Tetragonal Zr2CP from first principles

Zr2CP was modelled from Zr2CN (P4/mmm; itself made from ZrN by substitution) by replacing N by P.

Structure relaxed by PBEsol in the program VASP. Relaxed separately: the machine-learned potential MACE-MPA-0 and r2SCAN (VASP).

Computing times, on virtual CPUs of a shared server
Method | k-points | One run
PBEsol (VASP) | 11×11×8 | 55 s on 1 CPU
r2SCAN (VASP) | 11×11×8 | 5.6 min on 1 CPU
MACE-MPA-0 | n/a | under 1 s on 1 CPU
One run is the wall time to compute the 4-atom cell from scratch, at fixed geometry with those k-points, plus any analysis of its bands, orbitals and charges, which differs between methods.

The density of states is a broadened average over interpolated bands, and can be 20% or more from the value at the Fermi level itself. The formation energy's elemental references include diamond-cubic C and orthorhombic P. The Fermi velocity is from interpolated bands, which at times puts it 10 to 20% too low.

The crystal is tetragonal (P4/mmm). Its primitive cell in POSCAR format:
Zr2CP
1.0
3.5258 0 0
0 3.5258 0
0 0 4.9718
C P Zr
1 1 2
Direct
0 0 0
0.5 0.5 0.5
0 0 0.5
0.5 0.5 0

Property | Method and value
Formation energy (eV/atom) | PBEsol gives −0.933, MACE-MPA-0 gives −0.880
Volume per atom (Å³) | PBEsol gives 15.45, MACE-MPA-0 gives 15.87, r2SCAN gives 15.89
Bulk modulus (GPa) | PBEsol gives 179, MACE-MPA-0 gives 154, r2SCAN gives 174
Density of states at E_F (states/eV per atom) | PBEsol gives 0.32, r2SCAN gives 0.30
Shear modulus (GPa) | PBEsol gives 119, MACE-MPA-0 gives 106, r2SCAN gives 119
Debye temperature from elasticity (K) | PBEsol gives 588, MACE-MPA-0 gives 556, r2SCAN gives 589
Highest phonon at Γ (cm⁻¹) | PBEsol gives 452, MACE-MPA-0 gives 374
Mean Fermi velocity (10⁵ m/s) | PBEsol gives 7.1, r2SCAN gives 7.5

It has no band gap in PBEsol, and the states at the Fermi level are mainly Zr d.

At 0 K, PBEsol finds no imaginary vibration at the zone centre, though MACE-MPA-0 finds it unstable, with imaginary vibration at the zone centre (down to 79i cm⁻¹).